Relaxed structures: MgZn6S7

In MgZn6S7, one S atom in 21 (site 7 of 7) was replaced by N, Cl or As. All runs used one cell of 42 atoms, in which the atoms and the lattice relaxed.

MgZn6S7 (R3m), relaxed in r2SCAN+D4:
{"group": "R3m", "cell": {"a": 3.819, "c": 65.759}, "sites": [["Mg", "3a", 0, 0, 0], ["S", "3a", 0, 0, 0.0607], ["S", "3a", 0, 0, 0.1547], ["S", "3a", 0, 0, 0.2489], ["S", "3a", 0, 0, 0.441], ["S", "3a", 0, 0, 0.5352], ["S", "3a", 0, 0, 0.6803], ["S", "3a", 0, 0, 0.9628], ["Zn", "3a", 0, 0, 0.096], ["Zn", "3a", 0, 0, 0.1902], ["Zn", "3a", 0, 0, 0.2843], ["Zn", "3a", 0, 0, 0.4764], ["Zn", "3a", 0, 0, 0.5706], ["Zn", "3a", 0, 0, 0.7157]]}

N substituting for S (site 7 of 7) in MgZn6S7 (R3m), 1 in 21, spin-polarized, relaxed in r2SCAN:
42
Lattice="-0.0028 -6.5863 -0.0004 -5.7026 -3.2956 0.0004 1.9024 -1.0983 -21.8102" pbc="T T T"
S -1.913 -7.694 -19.484
S -3.8 -4.38 -19.483
S 0.015 -4.401 -19.482
Zn -3.8 -6.582 -18.708
Zn -0.006 -6.592 -18.709
Zn -1.893 -3.299 -18.711
S -3.802 -6.584 -16.357
S -0.005 -6.59 -16.357
S -1.896 -3.298 -16.358
Zn -3.803 -8.784 -15.592
Zn -1.902 -5.49 -15.575
Zn 0 -2.196 -15.575
S -3.804 -8.784 -13.242
S -1.903 -5.49 -13.232
S -0.001 -2.195 -13.232
Zn -3.803 -6.591 -12.449
Zn 0.001 -6.585 -12.45
Zn -1.902 -3.294 -12.449
S -3.803 -6.591 -10.113
S 0 -6.585 -10.113
S -1.899 -3.296 -10.113
Zn -3.801 -8.786 -9.319
Zn -1.904 -5.492 -9.321
Zn 0.001 -2.193 -9.321
S -3.793 -8.79 -6.988
S -1.913 -5.496 -6.99
S 0 -2.184 -6.99
Zn -3.819 -6.598 -6.188
Zn -0.002 -6.568 -6.188
Zn -1.882 -3.305 -6.189
S -3.844 -6.611 -3.875
S -0.003 -6.54 -3.875
S -1.861 -3.317 -3.875
Zn -1.904 -7.685 -3.121
Zn -3.803 -4.393 -3.12
Zn -0.004 -4.39 -2.766
N 0 -4.392 -0.851
S -1.905 -7.687 -0.83
S -3.801 -4.39 -0.829
Mg -4.06 -6.731 -0.176
Mg -0.007 -6.292 -0.176
Mg -1.646 -3.442 -0.172

N substituting for S (site 7 of 7) in MgZn6S7 (R3m), 1 in 21, spin-polarized, relaxed in PBEsol:
42
Lattice="0 -6.5477 0.0001 -5.6705 -3.2739 -0.0001 1.8897 -1.091 -21.6918" pbc="T T T"
S -1.9 -7.644 -19.368
S -3.781 -4.354 -19.368
S 0.009 -4.37 -19.367
Zn -3.781 -6.544 -18.6
Zn -0.004 -6.549 -18.6
Zn -1.888 -3.275 -18.6
S -3.781 -6.544 -16.265
S -0.003 -6.549 -16.265
S -1.887 -3.276 -16.265
Zn -3.78 -8.73 -15.497
Zn -1.89 -5.456 -15.488
Zn 0 -2.182 -15.488
S -3.78 -8.73 -13.166
S -1.891 -5.457 -13.16
S 0 -2.182 -13.16
Zn -3.781 -6.549 -12.379
Zn 0.001 -6.546 -12.379
Zn -1.891 -3.273 -12.379
S -3.782 -6.549 -10.058
S 0 -6.545 -10.058
S -1.889 -3.275 -10.058
Zn -3.778 -8.732 -9.269
Zn -1.893 -5.458 -9.27
Zn 0 -2.18 -9.27
S -3.77 -8.736 -6.954
S -1.901 -5.462 -6.955
S 0 -2.171 -6.955
Zn -3.797 -6.557 -6.158
Zn 0 -6.529 -6.157
Zn -1.874 -3.283 -6.158
S -3.822 -6.572 -3.859
S 0 -6.5 -3.859
S -1.848 -3.298 -3.859
Zn -1.89 -7.639 -3.11
Zn -3.78 -4.365 -3.11
Zn 0 -4.365 -2.756
N 0 -4.365 -0.854
S -1.891 -7.639 -0.831
S -3.781 -4.365 -0.831
Mg -4.037 -6.695 -0.179
Mg -0.001 -6.252 -0.179
Mg -1.634 -3.422 -0.179

N substituting for S (site 7 of 7) in MgZn6S7 (R3m), 1 in 21, spin-polarized, relaxed in r2SCAN+D4:
42
Lattice="-0.0033 -6.5615 -0.0004 -5.6808 -3.2836 0.0004 1.8948 -1.094 -21.7288" pbc="T T T"
S -1.905 -7.665 -19.41
S -3.785 -4.365 -19.41
S 0.014 -4.384 -19.409
Zn -3.786 -6.558 -18.637
Zn -0.006 -6.567 -18.638
Zn -1.886 -3.287 -18.64
S -3.788 -6.56 -16.296
S -0.006 -6.564 -16.296
S -1.89 -3.285 -16.297
Zn -3.79 -8.751 -15.532
Zn -1.896 -5.469 -15.518
Zn -0.001 -2.187 -15.518
S -3.79 -8.751 -13.192
S -1.896 -5.469 -13.184
S -0.001 -2.187 -13.184
Zn -3.789 -6.566 -12.403
Zn 0 -6.561 -12.404
Zn -1.895 -3.282 -12.403
S -3.789 -6.566 -10.076
S 0 -6.56 -10.076
S -1.891 -3.284 -10.075
Zn -3.787 -8.753 -9.284
Zn -1.897 -5.471 -9.287
Zn 0 -2.185 -9.287
S -3.779 -8.757 -6.963
S -1.906 -5.475 -6.965
S 0 -2.175 -6.965
Zn -3.805 -6.574 -6.165
Zn -0.002 -6.543 -6.166
Zn -1.875 -3.293 -6.166
S -3.83 -6.587 -3.86
S -0.003 -6.514 -3.861
S -1.853 -3.306 -3.86
Zn -1.896 -7.656 -3.109
Zn -3.788 -4.377 -3.109
Zn -0.004 -4.373 -2.758
S -1.899 -7.659 -0.825
S -3.786 -4.373 -0.824
N 0.001 -4.376 -0.848
Mg -4.045 -6.705 -0.174
Mg -0.009 -6.269 -0.174
Mg -1.639 -3.429 -0.17

Cl substituting for S (site 7 of 7) in MgZn6S7 (R3m), 1 in 21, relaxed in r2SCAN:
42
Lattice="0.0001 -6.6689 0.0001 -5.7755 -3.3344 -0.0001 1.9248 -1.1113 -22.2145" pbc="T T T"
Mg -1.84 -7.73 -22.091
Mg -3.851 -4.545 -22.091
Mg -0.087 -4.396 -22.091
S -1.932 -7.784 -19.675
S -3.851 -4.438 -19.675
S 0.006 -4.449 -19.675
Zn -3.851 -6.662 -18.877
Zn -0.006 -6.672 -18.877
Zn -1.92 -3.337 -18.877
S -3.851 -6.668 -16.55
S -0.001 -6.669 -16.55
S -1.925 -3.334 -16.55
Zn -3.851 -8.891 -15.78
Zn -1.926 -5.557 -15.779
Zn 0 -2.223 -15.779
S -3.851 -8.891 -13.438
S -1.925 -5.557 -13.437
S 0 -2.223 -13.437
Zn -3.85 -6.669 -12.674
Zn 0 -6.669 -12.674
Zn -1.926 -3.334 -12.674
S -3.849 -6.668 -10.326
S 0 -6.67 -10.326
S -1.926 -3.334 -10.326
Zn -3.852 -8.891 -9.57
Zn -1.924 -5.557 -9.57
Zn 0 -2.225 -9.57
S -3.859 -8.886 -7.212
S -1.915 -5.552 -7.212
S 0 -2.234 -7.212
Zn -3.832 -6.659 -6.468
Zn 0 -6.69 -6.468
Zn -1.943 -3.324 -6.468
S -3.819 -6.651 -4.087
S 0 -6.705 -4.087
S -1.956 -3.317 -4.087
Zn 0 -4.446 -3.725
Zn -1.925 -7.781 -3.3
Zn -3.85 -4.446 -3.3
S -1.925 -7.78 -0.91
S -3.851 -4.446 -0.91
Cl -0.001 -4.446 -0.783

Cl substituting for S (site 7 of 7) in MgZn6S7 (R3m), 1 in 21, relaxed in PBEsol:
42
Lattice="0.0001 -6.6236 0.0002 -5.7363 -3.3118 -0.0002 1.9113 -1.1035 -22.1011" pbc="T T T"
Mg -1.835 -7.681 -21.977
Mg -3.825 -4.506 -21.977
Mg -0.08 -4.369 -21.977
S -1.92 -7.731 -19.558
S -3.825 -4.407 -19.559
S 0.007 -4.42 -19.558
Zn -3.825 -6.616 -18.772
Zn -0.007 -6.627 -18.772
Zn -1.906 -3.315 -18.772
S -3.825 -6.623 -16.456
S -0.001 -6.624 -16.455
S -1.912 -3.312 -16.456
Zn -3.825 -8.831 -15.693
Zn -1.913 -5.519 -15.691
Zn -0.001 -2.208 -15.691
S -3.825 -8.831 -13.364
S -1.912 -5.519 -13.363
S 0 -2.208 -13.363
Zn -3.824 -6.623 -12.605
Zn 0 -6.624 -12.605
Zn -1.913 -3.311 -12.605
S -3.823 -6.623 -10.272
S 0 -6.625 -10.272
S -1.914 -3.311 -10.272
Zn -3.826 -8.83 -9.52
Zn -1.911 -5.519 -9.52
Zn 0 -2.21 -9.52
S -3.833 -8.826 -7.179
S -1.903 -5.515 -7.179
S 0 -2.218 -7.179
Zn -3.809 -6.615 -6.438
Zn 0 -6.641 -6.438
Zn -1.928 -3.303 -6.438
S 0 -6.658 -4.078
S -3.794 -6.606 -4.078
S -1.942 -3.295 -4.078
Zn 0 -4.416 -3.66
Zn -1.912 -7.728 -3.293
Zn -3.824 -4.416 -3.293
S -1.912 -7.727 -0.932
S -3.825 -4.416 -0.932
Cl -0.001 -4.415 -0.858

Cl substituting for S (site 7 of 7) in MgZn6S7 (R3m), 1 in 21, relaxed in r2SCAN+D4:
42
Lattice="0.0001 -6.6427 0 -5.7528 -3.3213 0 1.9176 -1.1071 -22.1267" pbc="T T T"
Mg -1.836 -7.702 -22.007
Mg -3.836 -4.523 -22.007
Mg -0.083 -4.381 -22.007
S -1.924 -7.754 -19.599
S -3.835 -4.42 -19.599
S 0.007 -4.433 -19.599
Zn -3.835 -6.635 -18.804
Zn -0.006 -6.647 -18.804
Zn -1.911 -3.325 -18.804
S -3.835 -6.642 -16.484
S -0.001 -6.643 -16.484
S -1.917 -3.322 -16.484
Zn -3.835 -8.857 -15.718
Zn -1.918 -5.535 -15.716
Zn 0 -2.214 -15.716
S -3.835 -8.857 -13.384
S -1.917 -5.535 -13.383
S 0 -2.214 -13.383
Zn -3.835 -6.643 -12.623
Zn 0 -6.643 -12.623
Zn -1.918 -3.321 -12.623
S -3.834 -6.642 -10.284
S 0 -6.644 -10.284
S -1.919 -3.321 -10.284
Zn -3.837 -8.856 -9.53
Zn -1.916 -5.535 -9.53
Zn 0 -2.216 -9.53
S -3.844 -8.852 -7.182
S -1.908 -5.53 -7.182
S 0 -2.226 -7.182
Zn 0 -6.663 -6.441
Zn -3.818 -6.633 -6.441
Zn -1.935 -3.312 -6.441
S 0 -6.678 -4.071
S -3.805 -6.625 -4.071
S -1.948 -3.304 -4.071
Zn 0 -4.429 -3.676
Zn -1.917 -7.75 -3.289
Zn -3.835 -4.429 -3.289
S -1.918 -7.749 -0.911
S -3.836 -4.428 -0.911
Cl -0.001 -4.428 -0.807

As substituting for S (site 7 of 7) in MgZn6S7 (R3m), 1 in 21, spin-polarized, relaxed in r2SCAN:
42
Lattice="-0.0326 -6.661 -0.0043 -5.7523 -3.3588 0.0043 1.9316 -1.1152 -22.186" pbc="T T T"
Mg -1.897 -7.656 -22.132
Mg 1.825 -1.209 -22.132
Mg -0.077 -4.409 -22.028
S -1.908 -7.786 -19.667
S -3.82 -4.493 -19.662
S 0.003 -4.455 -19.607
Zn -3.819 -6.692 -18.853
Zn -0.003 -6.688 -18.858
Zn -1.924 -3.342 -18.872
S -3.835 -6.692 -16.528
S -0.011 -6.674 -16.532
S -1.915 -3.348 -16.54
Zn -3.855 -8.907 -15.755
Zn -1.926 -5.564 -15.763
Zn -0.002 -2.23 -15.763
S -3.863 -8.903 -13.422
S -1.934 -5.562 -13.427
S -0.007 -2.224 -13.427
Zn -0.02 -6.67 -12.653
Zn -3.843 -6.686 -12.648
Zn -1.915 -3.348 -12.647
S -3.831 -6.694 -10.314
S -0.008 -6.676 -10.318
S -1.906 -3.353 -10.314
Zn -3.852 -8.909 -9.537
Zn -1.92 -5.569 -9.541
Zn 0.006 -2.232 -9.541
S -3.863 -8.903 -7.2
S -1.922 -5.561 -7.208
S -0.002 -2.235 -7.208
Zn -3.827 -6.682 -6.436
Zn -0.016 -6.686 -6.44
Zn -1.917 -3.347 -6.43
S -3.817 -6.675 -4.108
S -0.017 -6.697 -4.112
S -1.915 -3.348 -4.095
Zn 0.02 -4.465 -3.363
Zn -1.928 -7.798 -3.308
Zn -3.819 -4.469 -3.304
As 0.006 -4.457 -0.985
S -2.027 -7.825 -0.938
S -3.846 -4.37 -0.934

As substituting for S (site 7 of 7) in MgZn6S7 (R3m), 1 in 21, spin-polarized, relaxed in PBEsol:
42
Lattice="-0.001 -6.595 -0.0001 -5.7109 -3.2983 0.0001 1.9036 -1.0991 -22.1058" pbc="T T T"
Mg -1.832 -7.647 -22.005
Mg -3.812 -4.484 -22.005
Mg -0.072 -4.356 -22
S -1.892 -7.688 -19.556
S -3.807 -4.411 -19.556
S -0.011 -4.391 -19.553
Zn -3.807 -6.603 -18.776
Zn 0.006 -6.592 -18.776
Zn -1.911 -3.294 -18.778
S -3.807 -6.599 -16.462
S 0.002 -6.594 -16.462
S -1.907 -3.296 -16.463
Zn -3.808 -8.794 -15.687
Zn -1.904 -5.496 -15.696
Zn 0 -2.199 -15.696
S -3.809 -8.794 -13.368
S -1.904 -5.496 -13.374
S -0.001 -2.199 -13.374
Zn -3.807 -6.594 -12.601
Zn -0.002 -6.596 -12.601
Zn -1.903 -3.298 -12.6
S -3.806 -6.595 -10.281
S -0.001 -6.597 -10.281
S -1.904 -3.297 -10.28
Zn -3.81 -8.793 -9.51
Zn -1.902 -5.495 -9.509
Zn 0 -2.201 -9.509
S -3.816 -8.79 -7.189
S -1.897 -5.492 -7.188
S 0 -2.207 -7.188
Zn -3.797 -6.59 -6.421
Zn -0.001 -6.607 -6.421
Zn -1.914 -3.292 -6.421
S -3.793 -6.587 -4.105
S -0.001 -6.612 -4.105
S -1.918 -3.289 -4.105
Zn 0 -4.397 -3.358
Zn -1.904 -7.695 -3.312
Zn -3.807 -4.397 -3.312
S -1.909 -7.698 -0.962
S -3.806 -4.392 -0.961
As 0.002 -4.398 -0.995

As substituting for S (site 7 of 7) in MgZn6S7 (R3m), 1 in 21, spin-polarized, relaxed in r2SCAN+D4:
42
Lattice="-0.0326 -6.6348 -0.0046 -5.7296 -3.3456 0.0046 1.9255 -1.1117 -22.1101" pbc="T T T"
Mg -1.891 -7.626 -22.055
Mg 1.817 -1.203 -22.055
Mg -0.074 -4.393 -21.949
S -1.901 -7.755 -19.6
S -3.806 -4.475 -19.595
S 0.003 -4.437 -19.538
Zn -3.804 -6.666 -18.787
Zn -0.004 -6.661 -18.792
Zn -1.918 -3.328 -18.807
S -3.82 -6.665 -16.47
S -0.012 -6.647 -16.474
S -1.908 -3.334 -16.483
Zn -3.841 -8.872 -15.7
Zn -1.919 -5.541 -15.708
Zn -0.002 -2.221 -15.708
S -3.848 -8.868 -13.376
S -1.926 -5.54 -13.38
S -0.007 -2.216 -13.38
Zn -3.827 -6.661 -12.605
Zn -0.019 -6.644 -12.609
Zn -1.907 -3.335 -12.604
S -3.814 -6.669 -10.279
S -0.005 -6.651 -10.284
S -1.896 -3.341 -10.279
Zn -3.835 -8.875 -9.504
Zn -1.911 -5.548 -9.509
Zn 0.008 -2.225 -9.509
S -3.846 -8.869 -7.176
S -1.912 -5.54 -7.184
S 0 -2.228 -7.184
Zn -3.809 -6.657 -6.415
Zn -0.013 -6.661 -6.419
Zn -1.906 -3.335 -6.408
S -0.015 -6.673 -4.1
S -3.8 -6.65 -4.095
S -1.905 -3.336 -4.082
Zn 0.024 -4.45 -3.355
Zn -1.918 -7.769 -3.297
Zn -3.802 -4.453 -3.292
As 0.002 -4.437 -0.983
S -2.022 -7.794 -0.936
S -3.832 -4.351 -0.932
